Relaxed structures: NbTi3Si2Ge2

Biaxial strain was applied to NbTi3Si2Ge2 in the (001) plane. Positive strain is tensile. Indices refer to the conventional cell of the ordered crystal (Pmm2). The atoms and the rest of the lattice relaxed, so that the only stress is the imposed one.

NbTi3Si2Ge2 (Pmm2), -0.8% biaxial strain in the (001) plane, relaxed in r2SCAN (VASP):
{"group": "Pmm2", "cell": {"a": 2.914, "b": 8.364, "c": 5.119}, "sites": [["Ge", "2g", 0, 0.2524, 0.6305], ["Nb", "1a", 0, 0, 0.9704], ["Si", "2h", 0.5, 0.251, 0.1384], ["Ti", "1b", 0, 0.5, 0.9705], ["Ti", "1c", 0.5, 0, 0.4665], ["Ti", "1d", 0.5, 0.5, 0.461]]}

NbTi3Si2Ge2 (Pmm2), -0.8% biaxial strain in the (001) plane, relaxed in PBEsol (VASP):
{"group": "Pmm2", "cell": {"a": 2.887, "b": 8.339, "c": 5.073}, "sites": [["Ge", "2g", 0, 0.2524, 0.6309], ["Nb", "1a", 0, 0, 0.9698], ["Si", "2h", 0.5, 0.2512, 0.1384], ["Ti", "1b", 0, 0.5, 0.9703], ["Ti", "1c", 0.5, 0, 0.4664], ["Ti", "1d", 0.5, 0.5, 0.4609]]}

NbTi3Si2Ge2 (Pmm2), +0.8% biaxial strain in the (001) plane, relaxed in r2SCAN (VASP):
{"group": "Pmm2", "cell": {"a": 2.961, "b": 8.499, "c": 5.046}, "sites": [["Ge", "2g", 0, 0.2522, 0.628], ["Nb", "1a", 0, 0, 0.9723], ["Si", "2h", 0.5, 0.2507, 0.1364], ["Ti", "1b", 0, 0.5, 0.9725], ["Ti", "1c", 0.5, 0, 0.4688], ["Ti", "1d", 0.5, 0.5, 0.4637]]}

NbTi3Si2Ge2 (Pmm2), +0.8% biaxial strain in the (001) plane, relaxed in PBEsol (VASP):
{"group": "Pmm2", "cell": {"a": 2.933, "b": 8.474, "c": 5.003}, "sites": [["Ge", "2g", 0, 0.2523, 0.6285], ["Nb", "1a", 0, 0, 0.9719], ["Si", "2h", 0.5, 0.251, 0.1361], ["Ti", "1b", 0, 0.5, 0.9724], ["Ti", "1c", 0.5, 0, 0.4688], ["Ti", "1d", 0.5, 0.5, 0.4638]]}

NbTi3Si2Ge2 (Pmm2), +1.6% biaxial strain in the (001) plane, relaxed in r2SCAN (VASP):
{"group": "Pmm2", "cell": {"a": 2.985, "b": 8.566, "c": 5.017}, "sites": [["Ge", "2g", 0, 0.252, 0.6273], ["Nb", "1a", 0, 0, 0.9729], ["Si", "2h", 0.5, 0.2505, 0.1356], ["Ti", "1b", 0, 0.5, 0.9731], ["Ti", "1c", 0.5, 0, 0.4696], ["Ti", "1d", 0.5, 0.5, 0.4647]]}

NbTi3Si2Ge2 (Pmm2), +1.6% biaxial strain in the (001) plane, relaxed in PBEsol (VASP):
{"group": "Pmm2", "cell": {"a": 2.957, "b": 8.541, "c": 4.973}, "sites": [["Ge", "2g", 0, 0.2521, 0.6276], ["Nb", "1a", 0, 0, 0.9727], ["Si", "2h", 0.5, 0.2508, 0.1351], ["Ti", "1b", 0, 0.5, 0.9732], ["Ti", "1c", 0.5, 0, 0.4697], ["Ti", "1d", 0.5, 0.5, 0.4649]]}

NbTi3Si2Ge2 (Pmm2), +1.6% biaxial strain in the (001) plane, other dimensions held, relaxed in r2SCAN (VASP):
{"group": "Pmm2", "cell": {"a": 2.985, "b": 8.566, "c": 5.08}, "sites": [["Ge", "2g", 0, 0.2521, 0.6282], ["Nb", "1a", 0, 0, 0.9724], ["Si", "2h", 0.5, 0.2503, 0.1362], ["Ti", "1b", 0, 0.5, 0.9727], ["Ti", "1c", 0.5, 0, 0.4688], ["Ti", "1d", 0.5, 0.5, 0.4634]]}

NbTi3Si2Ge2 (Pmm2), +1.6% biaxial strain in the (001) plane, other dimensions held, relaxed in PBEsol (VASP):
{"group": "Pmm2", "cell": {"a": 2.957, "b": 8.541, "c": 5.036}, "sites": [["Ge", "2g", 0, 0.2522, 0.6287], ["Nb", "1a", 0, 0, 0.9719], ["Si", "2h", 0.5, 0.2506, 0.136], ["Ti", "1b", 0, 0.5, 0.9727], ["Ti", "1c", 0.5, 0, 0.4686], ["Ti", "1d", 0.5, 0.5, 0.4634]]}
